Relaxed structures: Y2O3

Films of Y2O3 with (0001) faces were cut to different thicknesses. Each has the bulk's composition, and bare surfaces. The in-plane lattice was held at the bulk's, and all atoms relaxed.

The (0001) surface of Y2O3 (R-3c), 12.7 Å film, relaxed in PBE (Quantum ESPRESSO):
25
Lattice="5.8054 0 0 -2.9027 5.0276 0 0 0 24.9043" pbc="T T F"
Y 2.903 1.676 6.818
O 0.924 1.767 7.409
O -1.835 3.344 7.409
O 0.911 4.944 7.409
Y 0 0 8.367
Y 0 3.352 8.837
O -0.841 1.515 9.918
O 2.011 3.542 9.918
O -1.17 4.999 9.918
Y 2.903 1.676 10.812
Y 0 0 11.591
O 3.752 0.204 12.452
O 1.203 1.676 12.452
O 3.752 3.147 12.452
Y 0 3.352 13.313
Y 2.903 1.676 14.092
O -0.841 1.837 14.986
O 1.733 3.381 14.986
O -0.891 4.838 14.986
Y 0 0 16.067
Y 0 3.352 16.537
O 3.971 0.007 17.495
O 0.924 1.585 17.495
O 3.814 3.435 17.495
Y 2.903 1.676 18.086

The (0001) surface of Y2O3 (R-3c), 15.2 Å film, relaxed in PBE (Quantum ESPRESSO):
30
Lattice="5.8054 0 0 -2.9027 5.0276 0 0 0 27.4356" pbc="T T F"
Y 2.903 1.676 6.828
O 0.92 1.766 7.408
O -1.833 3.348 7.408
O 0.913 4.941 7.408
Y 0 0 8.365
Y 0 3.352 8.836
O -0.845 1.517 9.919
O 2.012 3.537 9.919
O -1.167 5.001 9.919
Y 2.903 1.676 10.832
Y 0 0 11.579
O 3.769 0.216 12.468
O 1.205 1.656 12.468
O 3.734 3.156 12.468
Y 0 3.352 13.314
Y 2.903 1.676 14.121
O -0.831 1.872 14.968
O 1.698 3.372 14.968
O -0.866 4.812 14.968
Y 0 0 15.856
Y 0 3.352 16.604
O 4.069 0.026 17.517
O 0.891 1.49 17.517
O 3.748 3.511 17.517
Y 2.903 1.676 18.599
Y 0 0 19.071
O 1.99 0.086 20.027
O 4.736 1.68 20.027
O 1.983 3.261 20.027
Y 0 3.352 20.608
